Relaxed structures from a DFT study of interstitial Ta in Ge (Fd-3m)

They can include metastable forms and reference structures, such as a clean host or a free molecule. Learned potentials proposed many of the starting structures, and made any amorphous part.

A periodic cell (Ge128Ta, net moment 1 μB), relaxed in r2SCAN:
129
Lattice="11.353 -11.353 0 11.353 0 11.353 0 -11.353 11.353" pbc="T T T"
Ge 10.63 -9.208 2.127
Ge 7.805 -6.398 2.118
Ge 4.961 -3.495 2.187
Ge 2.129 -0.7 2.152
Ge 9.225 -10.643 3.55
Ge 12.054 -13.476 3.569
Ge 6.39 -7.809 3.551
Ge 3.542 -4.962 3.572
Ge 7.814 -3.571 4.941
Ge 10.638 -12.056 4.979
Ge 7.81 -9.226 4.968
Ge 13.491 -9.2 4.991
Ge 4.971 -6.391 4.967
Ge 10.65 -6.375 4.969
Ge 2.121 -3.545 4.985
Ge 4.916 -0.71 4.98
Ge 12.066 -16.312 6.424
Ge 9.223 -13.491 6.394
Ge 14.888 -13.492 6.424
Ge 6.39 -10.652 6.386
Ge 12.073 -10.642 6.394
Ge 3.552 -7.814 6.388
Ge 9.235 -7.806 6.386
Ge 6.396 -4.973 6.386
Ge 7.895 -0.876 7.736
Ge 10.626 -14.908 7.827
Ge 7.807 -12.069 7.806
Ge 13.493 -12.043 7.826
Ge 4.972 -9.234 7.802
Ge 10.65 -9.226 7.805
Ge 2.136 -6.4 7.809
Ge 7.815 -6.391 7.802
Ge 13.504 -6.395 7.816
Ge 4.982 -3.557 7.808
Ge 10.682 -3.575 7.804
Ge 16.394 -9.085 7.919
Ge 12.073 -19.173 9.23
Ge 9.194 -16.365 9.22
Ge 14.911 -16.331 9.224
Ge 6.386 -13.488 9.229
Ge 12.063 -13.479 9.237
Ge 17.754 -13.488 9.225
Ge 3.552 -10.655 9.224
Ge 9.23 -10.649 9.226
Ge 14.95 -10.607 9.215
Ge 6.393 -7.812 9.224
Ge 12.07 -7.806 9.229
Ge 9.236 -4.971 9.225
Ge 10.64 -17.753 10.63
Ge 7.802 -14.917 10.632
Ge 13.492 -14.908 10.631
Ge 4.969 -12.067 10.646
Ge 16.339 -12.052 10.627
Ge 2.141 -9.229 10.64
Ge 7.811 -9.231 10.64
Ge 13.498 -9.222 10.631
Ge 19.031 -9.092 10.575
Ge 4.974 -6.395 10.638
Ge 10.649 -6.389 10.645
Ge 7.807 -3.56 10.637
Ge 10.645 -12.063 10.65
Ge 13.419 -3.485 10.668
Ge 10.648 -0.72 10.729
Ge 16.109 -6.169 10.854
Ge 9.199 -19.166 12.027
Ge 12.074 -16.339 12.044
Ge 9.227 -13.51 12.049
Ge 14.925 -13.489 12.04
Ge 12.09 -10.648 12.05
Ge 17.753 -10.616 12.028
Ge 12.075 -21.97 12.093
Ge 14.912 -19.17 12.06
Ge 6.387 -16.25 12.143
Ge 17.747 -16.332 12.059
Ge 3.542 -13.463 12.085
Ge 20.546 -13.5 12.095
Ge 6.392 -10.651 12.065
Ge 9.23 -7.811 12.063
Ge 14.838 -7.81 12.137
Ge 12.044 -4.963 12.084
Ge 13.491 -17.75 13.47
Ge 10.656 -14.924 13.459
Ge 16.332 -14.907 13.47
Ge 7.812 -12.091 13.457
Ge 13.508 -12.073 13.458
Ge 19.144 -12.048 13.481
Ge 4.975 -9.228 13.476
Ge 10.671 -9.23 13.457
Ge 16.334 -9.226 13.474
Ge 7.806 -6.395 13.476
Ge 13.435 -6.382 13.535
Ge 10.632 -3.552 13.506
Ge 9.285 -10.704 14.831
Ge 14.893 -21.964 14.914
Ge 17.741 -19.164 14.891
Ge 12.064 -19.146 14.91
Ge 9.229 -16.338 14.882
Ge 14.916 -16.333 14.889
Ge 20.543 -16.317 14.915
Ge 12.1 -13.517 14.868
Ge 17.728 -13.482 14.91
Ge 6.394 -13.444 14.945
Ge 14.918 -10.65 14.885
Ge 12.027 -7.813 14.943
Ge 7.861 -9.284 16.16
Ge 16.329 -17.746 16.314
Ge 13.505 -14.921 16.311
Ge 19.135 -14.909 16.343
Ge 10.685 -12.102 16.274
Ge 16.311 -12.067 16.323
Ge 13.504 -9.232 16.297
Ge 10.635 -6.346 16.338
Ge 17.853 -22.115 17.635
Ge 20.674 -19.273 17.653
Ge 12.098 -16.34 17.749
Ge 9.306 -13.565 17.675
Ge 14.92 -13.514 17.75
Ge 12.141 -10.72 17.679
Ge 14.949 -19.154 17.772
Ge 17.736 -16.365 17.772
Ge 10.809 -9.307 19.099
Ta 19.175 -20.616 19.163
Ge 16.329 -14.921 19.17
Ge 13.507 -12.099 19.158
Ge 19.034 -17.802 19.267
Ge 20.711 -22.13 20.495
Ge 14.817 -16.237 20.599
Ge 12.021 -13.441 20.586
Ge 17.493 -18.902 20.833

A periodic cell (Ge128Ta, charge +2, net moment 1 μB), relaxed in r2SCAN:
129
Lattice="11.353 -11.353 0 11.353 0 11.353 0 -11.353 11.353" pbc="T T T"
Ge 10.641 -9.223 2.133
Ge 7.805 -6.387 2.133
Ge 4.969 -3.551 2.133
Ge 2.126 -0.712 2.126
Ge 12.074 -13.47 3.575
Ge 9.22 -10.641 3.552
Ge 6.384 -7.807 3.55
Ge 3.55 -4.972 3.552
Ge 10.643 -12.05 4.966
Ge 7.803 -9.222 4.963
Ge 13.47 -9.222 4.966
Ge 4.969 -6.388 4.963
Ge 10.64 -6.387 4.963
Ge 7.805 -3.551 4.963
Ge 2.141 -3.549 4.965
Ge 4.97 -0.721 4.966
Ge 12.076 -16.304 6.406
Ge 9.242 -13.467 6.407
Ge 14.907 -13.488 6.397
Ge 6.387 -10.641 6.384
Ge 12.057 -10.638 6.397
Ge 3.551 -7.805 6.384
Ge 9.224 -7.807 6.384
Ge 6.384 -4.967 6.384
Ge 10.648 -14.898 7.808
Ge 7.805 -12.052 7.798
Ge 13.481 -12.063 7.792
Ge 4.968 -9.224 7.798
Ge 10.637 -9.222 7.804
Ge 16.311 -9.233 7.81
Ge 2.139 -6.387 7.798
Ge 7.804 -6.387 7.792
Ge 13.47 -6.387 7.797
Ge 4.97 -3.553 7.804
Ge 10.642 -3.549 7.799
Ge 7.805 -0.72 7.797
Ge 9.22 -16.324 9.203
Ge 14.896 -16.317 9.221
Ge 12.069 -13.476 9.224
Ge 17.732 -13.478 9.219
Ge 14.892 -10.654 9.227
Ge 3.554 -10.637 9.226
Ge 9.226 -10.649 9.221
Ge 6.387 -7.804 9.213
Ge 12.065 -7.813 9.22
Ge 9.221 -4.97 9.213
Ge 12.093 -19.125 9.264
Ge 6.419 -13.451 9.264
Ge 13.479 -14.9 10.634
Ge 10.644 -12.065 10.634
Ge 16.319 -12.061 10.636
Ge 7.802 -9.231 10.618
Ge 13.483 -9.226 10.636
Ge 4.959 -6.39 10.618
Ge 10.652 -6.383 10.617
Ge 7.809 -3.539 10.617
Ge 10.631 -17.734 10.652
Ge 7.809 -14.913 10.651
Ge 4.959 -12.05 10.661
Ge 2.141 -9.233 10.66
Ge 19.153 -9.213 10.654
Ge 16.331 -6.392 10.654
Ge 13.466 -3.542 10.662
Ge 10.649 -0.727 10.664
Ge 17.7 -16.282 12.009
Ge 9.263 -7.844 12.01
Ge 12.058 -21.994 12.074
Ge 9.222 -19.156 12.073
Ge 14.902 -19.137 12.064
Ge 6.387 -16.322 12.073
Ge 12.057 -16.307 12.061
Ge 3.55 -13.486 12.074
Ge 9.237 -13.487 12.061
Ge 14.891 -13.474 12.053
Ge 20.556 -13.49 12.07
Ge 12.07 -10.654 12.053
Ge 6.408 -10.64 12.066
Ge 17.725 -10.638 12.062
Ge 14.906 -7.821 12.063
Ge 12.057 -4.989 12.068
Ge 7.806 -6.385 13.292
Ge 13.468 -17.737 13.474
Ge 10.644 -14.899 13.486
Ge 16.307 -14.891 13.463
Ge 7.807 -12.076 13.474
Ge 13.481 -12.063 13.479
Ge 19.157 -12.047 13.472
Ge 4.918 -9.27 13.464
Ge 10.654 -9.238 13.463
Ge 16.316 -9.229 13.488
Ge 13.498 -6.388 13.472
Ge 10.678 -3.518 13.472
Ge 17.745 -19.154 14.775
Ge 20.565 -16.327 14.815
Ge 14.882 -22.015 14.931
Ge 12.06 -19.155 14.903
Ge 9.225 -16.32 14.904
Ge 14.888 -16.301 14.88
Ge 6.389 -13.484 14.903
Ge 12.065 -13.479 14.902
Ge 17.712 -13.459 14.87
Ge 9.243 -10.657 14.88
Ge 14.895 -10.649 14.905
Ge 12.083 -7.832 14.871
Ge 16.256 -17.7 16.349
Ge 13.474 -14.901 16.322
Ge 19.117 -14.8 16.339
Ge 10.644 -12.07 16.321
Ge 16.317 -12.055 16.321
Ge 7.841 -9.289 16.346
Ge 13.489 -9.226 16.321
Ge 10.739 -6.432 16.343
Ta 19.156 -17.742 16.352
Ge 12.057 -16.322 17.737
Ge 9.223 -13.486 17.737
Ge 14.891 -13.473 17.73
Ge 12.072 -10.654 17.73
Ge 17.724 -22.005 17.758
Ge 20.745 -19.294 17.762
Ge 14.892 -19.172 17.758
Ge 17.61 -16.148 17.759
Ge 19.151 -17.747 19.12
Ge 13.481 -12.063 19.174
Ge 16.232 -14.823 19.292
Ge 10.723 -9.313 19.294
Ge 20.539 -22.034 20.622
Ge 17.735 -19.163 20.561
Ge 14.864 -16.358 20.622
Ge 12.055 -13.489 20.579

A periodic cell (Ge128Ta, charge +3), relaxed in r2SCAN:
129
Lattice="11.353 -11.353 0 11.353 0 11.353 0 -11.353 11.353" pbc="T T T"
Ge 10.638 -9.219 2.132
Ge 7.803 -6.386 2.136
Ge 4.972 -3.553 2.132
Ge 2.122 -0.714 2.116
Ge 9.219 -10.634 3.55
Ge 6.383 -7.804 3.546
Ge 3.557 -4.97 3.55
Ge 12.071 -13.472 3.573
Ge 10.646 -12.043 4.963
Ge 7.804 -9.215 4.965
Ge 13.461 -9.224 4.965
Ge 4.976 -6.385 4.967
Ge 10.633 -6.385 4.967
Ge 7.804 -3.558 4.968
Ge 2.153 -3.541 4.962
Ge 4.971 -0.726 4.962
Ge 12.098 -16.287 6.413
Ge 9.248 -13.458 6.408
Ge 14.905 -13.476 6.395
Ge 6.39 -10.634 6.381
Ge 12.06 -10.641 6.398
Ge 3.556 -7.8 6.38
Ge 9.221 -7.804 6.384
Ge 6.385 -4.967 6.387
Ge 10.653 -14.891 7.811
Ge 13.481 -12.063 7.806
Ge 7.803 -12.042 7.807
Ge 4.969 -9.22 7.799
Ge 10.637 -9.221 7.802
Ge 16.308 -9.235 7.815
Ge 2.15 -6.388 7.808
Ge 7.805 -6.385 7.797
Ge 13.462 -6.386 7.804
Ge 4.968 -3.551 7.802
Ge 10.639 -3.552 7.801
Ge 7.805 -0.727 7.803
Ge 12.075 -19.129 9.237
Ge 9.245 -16.301 9.234
Ge 14.904 -16.309 9.224
Ge 6.416 -13.464 9.242
Ge 12.069 -13.476 9.229
Ge 17.726 -13.482 9.221
Ge 14.892 -10.651 9.23
Ge 3.554 -10.636 9.218
Ge 9.234 -10.64 9.224
Ge 6.388 -7.801 9.213
Ge 12.06 -7.817 9.222
Ge 9.22 -4.97 9.216
Ge 13.48 -14.903 10.641
Ge 4.952 -12.064 10.645
Ge 10.644 -12.063 10.64
Ge 16.319 -12.062 10.642
Ge 2.123 -9.237 10.641
Ge 7.8 -9.224 10.625
Ge 13.481 -9.226 10.642
Ge 4.968 -6.389 10.626
Ge 10.645 -6.384 10.625
Ge 7.805 -3.549 10.625
Ge 13.477 -3.536 10.647
Ge 10.65 -0.71 10.645
Ge 10.641 -17.742 10.66
Ge 7.805 -14.904 10.659
Ge 19.159 -9.222 10.659
Ge 16.323 -6.384 10.659
Ge 14.88 -19.129 12.044
Ge 17.713 -16.296 12.045
Ge 14.888 -13.471 12.048
Ge 20.544 -13.469 12.049
Ge 6.413 -10.66 12.048
Ge 9.248 -7.83 12.041
Ge 12.053 -21.991 12.07
Ge 9.218 -19.154 12.07
Ge 6.39 -16.322 12.069
Ge 12.059 -16.306 12.061
Ge 3.552 -13.49 12.071
Ge 9.236 -13.481 12.059
Ge 12.07 -10.653 12.051
Ge 17.724 -10.64 12.061
Ge 14.904 -7.817 12.056
Ge 12.072 -4.995 12.052
Ge 4.88 -9.305 13.406
Ge 7.794 -6.399 13.389
Ge 10.694 -3.488 13.419
Ge 13.462 -17.74 13.481
Ge 10.637 -14.905 13.484
Ge 16.303 -14.889 13.466
Ge 7.805 -12.081 13.481
Ge 13.48 -12.065 13.48
Ge 19.158 -12.042 13.48
Ge 10.655 -9.236 13.467
Ge 16.321 -9.221 13.484
Ge 13.507 -6.384 13.474
Ge 17.678 -19.227 14.827
Ge 14.877 -22.018 14.932
Ge 12.052 -19.153 14.903
Ge 9.221 -16.321 14.9
Ge 14.884 -16.297 14.877
Ge 20.638 -16.282 14.873
Ge 6.392 -13.491 14.902
Ge 12.059 -13.483 14.886
Ge 17.707 -13.46 14.871
Ge 9.249 -10.66 14.877
Ge 14.901 -10.645 14.886
Ge 12.097 -7.837 14.863
Ge 16.242 -17.743 16.32
Ta 19.148 -17.746 16.331
Ge 13.462 -14.901 16.321
Ge 19.145 -14.798 16.328
Ge 10.643 -12.081 16.323
Ge 16.319 -12.043 16.322
Ge 7.802 -9.31 16.317
Ge 13.503 -9.228 16.322
Ge 10.78 -6.391 16.321
Ge 12.052 -16.324 17.735
Ge 9.219 -13.491 17.734
Ge 14.881 -13.465 17.71
Ge 12.075 -10.656 17.712
Ge 17.715 -22.012 17.759
Ge 14.883 -19.18 17.759
Ge 20.679 -19.198 17.766
Ge 17.677 -16.234 17.8
Ge 19.154 -17.741 19.232
Ge 16.236 -14.824 19.243
Ge 13.478 -12.061 19.171
Ge 10.701 -9.293 19.229
Ge 20.543 -22.014 20.593
Ge 17.717 -19.179 20.589
Ge 14.878 -16.353 20.597
Ge 12.053 -13.488 20.572

A periodic cell (Ge128Ta, charge +1), relaxed in r2SCAN:
129
Lattice="11.353 -11.353 0 11.353 0 11.353 0 -11.353 11.353" pbc="T T T"
Ge 10.621 -9.213 2.13
Ge 7.818 -6.411 2.13
Ge 4.96 -3.518 2.17
Ge 2.147 -0.712 2.159
Ge 12.063 -13.482 3.562
Ge 9.221 -10.64 3.554
Ge 6.392 -7.809 3.554
Ge 3.55 -4.968 3.568
Ge 7.815 -3.577 4.948
Ge 10.642 -12.06 4.972
Ge 7.808 -9.226 4.977
Ge 13.466 -9.217 4.958
Ge 4.974 -6.393 4.975
Ge 10.65 -6.383 4.978
Ge 2.128 -3.549 4.982
Ge 4.937 -0.731 4.986
Ge 12.074 -16.311 6.426
Ge 9.218 -13.478 6.385
Ge 14.891 -13.495 6.426
Ge 6.387 -10.647 6.389
Ge 12.059 -10.635 6.386
Ge 3.556 -7.816 6.386
Ge 9.229 -7.804 6.388
Ge 6.397 -4.973 6.386
Ge 10.637 -14.888 7.813
Ge 7.804 -12.064 7.809
Ge 13.472 -12.053 7.812
Ge 4.974 -9.229 7.811
Ge 10.646 -9.22 7.809
Ge 2.148 -6.396 7.811
Ge 7.813 -6.39 7.809
Ge 13.487 -6.386 7.811
Ge 4.977 -3.566 7.811
Ge 10.654 -3.552 7.812
Ge 7.882 -0.843 7.815
Ge 16.253 -9.132 7.852
Ge 12.081 -19.154 9.236
Ge 9.225 -16.32 9.229
Ge 14.905 -16.324 9.231
Ge 6.386 -13.483 9.226
Ge 12.062 -13.478 9.232
Ge 17.736 -13.5 9.235
Ge 3.552 -10.646 9.226
Ge 9.229 -10.646 9.22
Ge 14.903 -10.642 9.229
Ge 6.39 -7.804 9.224
Ge 12.066 -7.802 9.225
Ge 9.23 -4.968 9.223
Ge 19.13 -9.197 10.538
Ge 10.638 -17.749 10.634
Ge 7.809 -14.898 10.643
Ge 13.485 -14.902 10.64
Ge 4.969 -12.065 10.646
Ge 10.645 -12.061 10.645
Ge 16.333 -12.055 10.634
Ge 2.14 -9.228 10.648
Ge 7.81 -9.227 10.636
Ge 13.48 -9.225 10.641
Ge 4.972 -6.39 10.645
Ge 10.647 -6.386 10.645
Ge 7.809 -3.559 10.647
Ge 13.475 -3.54 10.661
Ge 16.224 -6.288 10.83
Ge 10.693 -0.758 10.776
Ge 9.202 -19.175 12.015
Ge 12.062 -16.326 12.044
Ge 14.909 -13.478 12.044
Ge 17.758 -10.62 12.018
Ge 12.094 -21.967 12.113
Ge 14.901 -19.155 12.059
Ge 6.419 -16.27 12.131
Ge 17.736 -16.318 12.058
Ge 3.551 -13.475 12.071
Ge 9.234 -13.49 12.054
Ge 20.55 -13.515 12.113
Ge 6.393 -10.644 12.056
Ge 12.074 -10.65 12.053
Ge 9.226 -7.809 12.055
Ge 14.852 -7.836 12.13
Ge 12.057 -4.969 12.071
Ge 13.477 -17.739 13.471
Ge 10.65 -14.914 13.469
Ge 16.322 -14.893 13.47
Ge 7.81 -12.076 13.465
Ge 13.496 -12.067 13.469
Ge 19.15 -12.041 13.482
Ge 4.966 -9.226 13.468
Ge 10.658 -9.227 13.462
Ge 16.345 -9.234 13.484
Ge 7.807 -6.384 13.467
Ge 13.453 -6.378 13.524
Ge 10.647 -3.567 13.512
Ge 14.912 -21.976 14.915
Ge 12.05 -19.145 14.891
Ge 17.716 -19.135 14.867
Ge 9.24 -16.34 14.885
Ge 14.893 -16.309 14.878
Ge 20.558 -16.331 14.914
Ge 6.406 -13.464 14.925
Ge 12.084 -13.501 14.874
Ge 17.728 -13.467 14.891
Ge 9.266 -10.682 14.854
Ge 14.923 -10.659 14.884
Ge 12.047 -7.826 14.924
Ge 7.819 -9.237 16.17
Ge 16.308 -17.726 16.294
Ge 13.489 -14.905 16.321
Ge 19.152 -14.884 16.309
Ge 10.671 -12.088 16.288
Ge 16.319 -12.068 16.331
Ge 13.514 -9.234 16.299
Ge 10.665 -6.357 16.337
Ge 17.775 -22.02 17.683
Ge 20.596 -19.189 17.687
Ge 14.887 -19.132 17.706
Ge 12.073 -16.317 17.745
Ge 17.713 -16.301 17.706
Ge 9.268 -13.526 17.685
Ge 14.901 -13.49 17.747
Ge 12.109 -10.684 17.685
Ta 19.15 -20.574 19.24
Ge 19.071 -17.669 19.2
Ge 16.321 -14.904 19.168
Ge 13.489 -12.07 19.166
Ge 10.776 -9.299 19.167
Ge 20.771 -22.189 20.503
Ge 17.516 -18.931 20.6
Ge 14.891 -16.31 20.59
Ge 12.057 -13.474 20.588

A periodic cell (Ge128Ta, net moment 1 μB), relaxed in r2SCAN:
129
Lattice="11.353 -11.353 0 11.353 0 11.353 0 -11.353 11.353" pbc="T T T"
Ge 10.63 -9.207 2.131
Ge 7.809 -6.399 2.122
Ge 2.12 -0.702 2.141
Ge 4.957 -3.503 2.187
Ge 9.224 -10.641 3.548
Ge 6.392 -7.809 3.547
Ge 12.056 -13.476 3.562
Ge 3.542 -4.962 3.572
Ge 7.816 -3.577 4.946
Ge 10.639 -12.058 4.982
Ge 7.809 -9.228 4.975
Ge 13.489 -9.211 4.986
Ge 4.973 -6.392 4.971
Ge 10.65 -6.384 4.975
Ge 2.124 -3.543 4.987
Ge 4.909 -0.71 4.974
Ge 12.067 -16.308 6.422
Ge 9.222 -13.489 6.392
Ge 14.888 -13.486 6.423
Ge 6.388 -10.649 6.388
Ge 12.071 -10.641 6.392
Ge 3.553 -7.813 6.384
Ge 9.23 -7.806 6.388
Ge 6.395 -4.973 6.384
Ge 10.629 -14.906 7.83
Ge 7.808 -12.068 7.811
Ge 13.489 -12.046 7.831
Ge 4.973 -9.23 7.809
Ge 10.648 -9.227 7.811
Ge 2.139 -6.396 7.812
Ge 7.811 -6.392 7.81
Ge 13.497 -6.399 7.812
Ge 4.976 -3.561 7.811
Ge 10.671 -3.573 7.807
Ge 7.865 -0.874 7.752
Ge 16.375 -9.119 7.924
Ge 12.078 -19.163 9.227
Ge 9.206 -16.356 9.228
Ge 14.91 -16.33 9.22
Ge 6.386 -13.487 9.227
Ge 12.063 -13.481 9.236
Ge 17.743 -13.498 9.226
Ge 3.554 -10.652 9.223
Ge 9.229 -10.648 9.225
Ge 14.941 -10.621 9.227
Ge 6.391 -7.811 9.226
Ge 12.069 -7.806 9.226
Ge 9.235 -4.974 9.224
Ge 10.648 -17.752 10.639
Ge 7.804 -14.912 10.64
Ge 13.491 -14.911 10.639
Ge 16.334 -12.067 10.638
Ge 2.142 -9.227 10.643
Ge 7.812 -9.232 10.646
Ge 13.494 -9.224 10.64
Ge 19.053 -9.12 10.594
Ge 4.973 -6.393 10.647
Ge 7.808 -3.562 10.642
Ge 4.97 -12.069 10.651
Ge 10.646 -12.066 10.654
Ge 10.65 -6.392 10.651
Ge 13.438 -3.505 10.664
Ge 10.641 -0.709 10.706
Ge 16.138 -6.202 10.839
Ge 9.204 -19.166 12.026
Ge 9.227 -13.503 12.05
Ge 14.919 -13.495 12.05
Ge 12.085 -10.646 12.048
Ge 17.745 -10.62 12.027
Ge 12.068 -21.967 12.08
Ge 14.909 -19.166 12.059
Ge 6.389 -16.253 12.136
Ge 12.074 -16.337 12.051
Ge 17.747 -16.328 12.059
Ge 3.541 -13.469 12.077
Ge 20.546 -13.486 12.08
Ge 6.392 -10.65 12.063
Ge 9.229 -7.812 12.064
Ge 14.835 -7.807 12.135
Ge 12.049 -4.961 12.077
Ge 13.492 -17.75 13.481
Ge 10.653 -14.921 13.467
Ge 16.332 -14.911 13.482
Ge 7.811 -12.09 13.466
Ge 13.505 -12.071 13.464
Ge 19.141 -12.046 13.484
Ge 4.974 -9.227 13.478
Ge 10.671 -9.231 13.464
Ge 16.333 -9.226 13.477
Ge 7.806 -6.394 13.479
Ge 13.435 -6.376 13.54
Ge 10.635 -3.539 13.493
Ge 9.29 -10.707 14.835
Ge 14.886 -21.971 14.896
Ge 12.064 -19.151 14.906
Ge 17.744 -19.165 14.891
Ge 9.233 -16.34 14.882
Ge 14.92 -16.339 14.896
Ge 20.552 -16.306 14.896
Ge 6.393 -13.451 14.941
Ge 12.101 -13.517 14.867
Ge 17.732 -13.48 14.906
Ge 14.921 -10.65 14.882
Ge 12.029 -7.813 14.94
Ge 7.868 -9.287 16.168
Ge 16.335 -17.755 16.326
Ge 13.504 -14.923 16.317
Ge 19.144 -14.907 16.338
Ge 10.688 -12.106 16.282
Ge 16.317 -12.068 16.328
Ge 13.509 -9.233 16.299
Ge 10.643 -6.33 16.328
Ge 17.839 -22.105 17.634
Ge 20.677 -19.248 17.644
Ge 12.088 -16.337 17.74
Ge 9.29 -13.553 17.678
Ge 14.915 -13.505 17.741
Ge 12.13 -10.705 17.679
Ge 14.94 -19.167 17.764
Ge 17.745 -16.355 17.761
Ge 10.802 -9.283 19.108
Ta 19.162 -20.589 19.158
Ge 16.331 -14.914 19.165
Ge 13.503 -12.088 19.16
Ge 19.056 -17.784 19.273
Ge 20.687 -22.107 20.475
Ge 14.838 -16.257 20.582
Ge 12.033 -13.453 20.58
Ge 17.521 -18.93 20.801

A periodic cell (Ge128Ta, charge +2, net moment 1 μB), relaxed in r2SCAN:
129
Lattice="11.353 -11.353 0 11.353 0 11.353 0 -11.353 11.353" pbc="T T T"
Ge 10.639 -9.221 2.13
Ge 7.805 -6.388 2.136
Ge 4.973 -3.552 2.131
Ge 2.122 -0.716 2.128
Ge 9.22 -10.635 3.548
Ge 6.384 -7.806 3.546
Ge 3.557 -4.97 3.548
Ge 12.068 -13.476 3.572
Ge 10.645 -12.047 4.966
Ge 7.805 -9.218 4.967
Ge 13.467 -9.222 4.967
Ge 4.974 -6.388 4.968
Ge 10.636 -6.386 4.969
Ge 7.805 -3.556 4.969
Ge 2.149 -3.544 4.965
Ge 4.973 -0.724 4.966
Ge 12.098 -16.293 6.407
Ge 9.244 -13.464 6.401
Ge 14.909 -13.482 6.391
Ge 6.388 -10.635 6.382
Ge 12.061 -10.639 6.395
Ge 3.554 -7.804 6.381
Ge 9.223 -7.806 6.385
Ge 6.385 -4.969 6.386
Ge 10.648 -14.9 7.806
Ge 13.482 -12.067 7.799
Ge 7.805 -12.05 7.803
Ge 4.971 -9.22 7.804
Ge 10.638 -9.225 7.806
Ge 16.312 -9.232 7.808
Ge 2.146 -6.388 7.808
Ge 7.807 -6.387 7.8
Ge 13.468 -6.388 7.803
Ge 4.969 -3.555 7.805
Ge 10.639 -3.552 7.805
Ge 7.804 -0.726 7.807
Ge 12.08 -19.135 9.244
Ge 9.221 -16.325 9.199
Ge 14.902 -16.316 9.223
Ge 12.067 -13.481 9.22
Ge 17.729 -13.484 9.221
Ge 14.893 -10.651 9.221
Ge 3.552 -10.635 9.222
Ge 9.229 -10.647 9.222
Ge 6.39 -7.802 9.218
Ge 12.062 -7.814 9.219
Ge 9.22 -4.97 9.22
Ge 6.412 -13.45 9.256
Ge 10.633 -17.738 10.647
Ge 7.807 -14.914 10.645
Ge 13.479 -14.905 10.639
Ge 10.644 -12.069 10.637
Ge 16.319 -12.062 10.638
Ge 7.804 -9.228 10.63
Ge 13.484 -9.228 10.636
Ge 4.967 -6.387 10.632
Ge 10.649 -6.385 10.629
Ge 7.805 -3.546 10.631
Ge 4.955 -12.05 10.66
Ge 2.131 -9.231 10.651
Ge 19.153 -9.216 10.652
Ge 16.333 -6.389 10.651
Ge 13.462 -3.537 10.666
Ge 10.649 -0.718 10.658
Ge 17.711 -16.292 12.037
Ge 14.89 -13.474 12.048
Ge 12.072 -10.656 12.047
Ge 9.255 -7.836 12.031
Ge 14.912 -7.817 12.048
Ge 12.059 -21.993 12.071
Ge 9.219 -19.153 12.066
Ge 14.891 -19.135 12.055
Ge 6.391 -16.323 12.067
Ge 12.054 -16.31 12.057
Ge 3.55 -13.486 12.074
Ge 9.233 -13.49 12.052
Ge 20.553 -13.478 12.061
Ge 6.408 -10.645 12.064
Ge 17.725 -10.636 12.057
Ge 12.058 -4.988 12.07
Ge 4.902 -9.278 13.446
Ge 7.797 -6.401 13.361
Ge 13.467 -17.738 13.481
Ge 10.64 -14.904 13.486
Ge 16.306 -14.89 13.468
Ge 7.807 -12.082 13.476
Ge 13.483 -12.065 13.479
Ge 19.157 -12.043 13.476
Ge 10.655 -9.243 13.463
Ge 16.319 -9.225 13.487
Ge 13.512 -6.386 13.465
Ge 10.667 -3.51 13.463
Ge 17.726 -19.206 14.814
Ge 12.111 -7.845 14.846
Ge 14.879 -22.017 14.929
Ge 12.053 -19.154 14.901
Ge 9.222 -16.321 14.9
Ge 14.894 -16.305 14.883
Ge 20.622 -16.323 14.866
Ge 6.392 -13.49 14.901
Ge 12.064 -13.483 14.891
Ge 17.71 -13.458 14.868
Ge 9.247 -10.665 14.874
Ge 14.899 -10.647 14.893
Ge 16.277 -17.715 16.349
Ge 13.471 -14.906 16.322
Ge 10.645 -12.077 16.322
Ge 16.321 -12.05 16.321
Ge 7.816 -9.308 16.327
Ge 13.496 -9.23 16.321
Ge 10.805 -6.421 16.322
Ta 19.155 -17.727 16.374
Ge 19.107 -14.802 16.354
Ge 20.744 -19.25 17.702
Ge 14.892 -19.171 17.75
Ge 12.054 -16.322 17.737
Ge 9.221 -13.489 17.736
Ge 14.879 -13.46 17.719
Ge 12.065 -10.648 17.724
Ge 17.72 -22.014 17.757
Ge 17.615 -16.149 17.795
Ge 19.126 -17.733 19.139
Ge 13.473 -12.057 19.172
Ge 16.212 -14.808 19.286
Ge 10.688 -9.287 19.25
Ge 20.545 -22.025 20.609
Ge 17.73 -19.164 20.562
Ge 14.859 -16.354 20.621
Ge 12.053 -13.487 20.577

A periodic cell (Ge54Ta, net moment 1 μB), relaxed in r2SCAN with forces of up to 0.25 eV/Å left:
55
Lattice="8.5147 -8.5147 0 8.5147 0 8.5147 0 -8.5147 8.5147" pbc="T T T"
Ge 7.817 -6.385 2.158
Ge 4.906 -3.616 2.202
Ge 2.135 -0.698 2.159
Ge 9.235 -10.638 3.585
Ge 6.391 -7.793 3.59
Ge 3.526 -4.988 3.641
Ge 7.858 -3.478 4.905
Ge 5.046 -0.655 4.893
Ge 7.794 -9.236 4.988
Ge 4.948 -6.421 5.021
Ge 10.68 -6.352 4.999
Ge 2.098 -3.558 5.018
Ge 12.16 -10.624 6.284
Ge 6.384 -4.864 6.288
Ge 9.23 -7.79 6.365
Ge 9.218 -13.506 6.45
Ge 6.435 -10.589 6.516
Ge 3.524 -7.815 6.462
Ge 10.76 -9.218 7.722
Ge 7.799 -6.269 7.713
Ge 2.139 -6.374 7.835
Ge 13.498 -6.373 7.827
Ge 4.999 -3.499 7.791
Ge 10.663 -3.538 7.839
Ge 7.819 -0.696 7.817
Ge 7.864 -12.035 7.899
Ge 5.002 -9.161 7.915
Ge 12.101 -13.435 9.211
Ge 9.523 -10.707 9.242
Ge 14.919 -10.623 9.25
Ge 9.235 -16.312 9.259
Ge 6.385 -13.479 9.281
Ge 3.558 -10.648 9.289
Ge 12.09 -7.784 9.288
Ge 6.338 -7.507 9.264
Ge 9.237 -4.949 9.283
Ta 8.883 -8.149 9.6
Ge 7.104 -9.948 9.71
Ge 10.788 -12.088 10.723
Ge 13.495 -9.23 10.678
Ge 10.636 -6.393 10.718
Ge 4.936 -6.231 10.716
Ge 7.798 -3.534 10.673
Ge 6.403 -10.636 11.986
Ge 12.075 -16.278 12.07
Ge 9.26 -13.474 12.075
Ge 9.066 -7.966 12.101
Ge 14.924 -13.426 12.155
Ge 12.112 -10.616 12.157
Ge 10.644 -9.206 13.52
Ge 7.83 -6.38 13.506
Ge 13.544 -11.997 13.581
Ge 14.911 -16.306 14.925
Ge 12.092 -13.453 14.945
Ge 9.239 -10.644 14.937
